Tetragonal SrMnCuP2 from first principles

This crystal was built from SrMnIrP2 (I-4m2) by replacing Ir by Cu.

Structure relaxed by PBEsol in a DFT program. Relaxed separately: the hybrid HSE06, the machine-learned potential PET-OMat-S and r2SCAN.

Computing times, on virtual CPUs of a shared Intel Xeon server
Method | k-points | One run
PBEsol | 9×9×9 | 3.3 min on 1 CPU
r2SCAN | 9×9×9 | 2.3 min on 2 CPUs
HSE06 | 7×7×7 | 2.9 min on 8 CPUs
PET-OMat-S | n/a | under 1 s on 1 CPU
PBEsol+DMFT (w2dynamics) | 12×12×12 | not given
One run is the wall time to compute the 5-atom cell from scratch, at fixed geometry with those k-points, plus any analysis of its bands, orbitals and charges, which differs between methods. DMFT's k-points and times are for primitive cells, which can have fewer atoms, and one run covers its bands and all the iterations of its loop.

The formation energy's elemental references include antiferromagnetic fcc Mn and orthorhombic P. HSE06 tends to make a metal's bands too wide and its moments too large, so a GGA is often nearer to measurement. The density of states is a broadened average over interpolated bands, and can be 20% or more from the value at the Fermi level itself. Bulk SrMnCuP2 was computed with parallel spins. At its relaxed geometry under PBEsol, the lower of two antiparallel starts ends about 125 meV per magnetic atom lower, so the moment, gap and stability given are not the ground state's.

The crystal is tetragonal (I-4m2). Its primitive cell in extended XYZ format, in Å:
5
Lattice="-3.8726 0 0 0 3.8726 0 1.9363 -1.9363 -5.7425" pbc="T T T"
P -1.936 1.936 -1.609
P 0 0 -4.133
Mn 0 1.936 -2.871
Sr 0 0 0
Cu -1.936 0 -2.871

At 0 K, PBEsol finds no imaginary vibration at the zone centre.

Property | Method and value
Formation energy (eV/atom) | PBEsol gives −0.667, PET-OMat-S gives −0.655
Spin moment per atom (μB) | PBEsol gives 0.60, HSE06 gives 0.80, r2SCAN gives 0.80
Volume per atom (Å³) | PBEsol gives 17.22, PET-OMat-S gives 18.33
Bulk modulus (GPa) | PBEsol gives 63, PET-OMat-S gives 61
Density of states at E_F (states/eV per atom) | PBEsol gives 0.70, HSE06 gives 0.19, r2SCAN gives 0.25
Shear modulus (GPa) | PBEsol gives 39, PET-OMat-S gives 32
Debye temperature from elasticity (K) | PBEsol gives 350, PET-OMat-S gives 321
Highest phonon at Γ (cm⁻¹) | PBEsol gives 326, PET-OMat-S gives 291

It has no band gap in PBEsol. It has none in HSE06 either. Dynamical mean-field theory (PBEsol+DMFT in w2dynamics; U = 6 eV and J = 0.76 eV on Mn d; a static U of 2 eV on P p) describes the paramagnet at 600 K. Such results depend on U and J, and some true Mott insulators stay metals. The paramagnet is a bad metal, in which d electrons of Mn scatter too strongly to form quasiparticles, so it has no mass enhancement. It has unscreened d moments of up to 2.7 μB.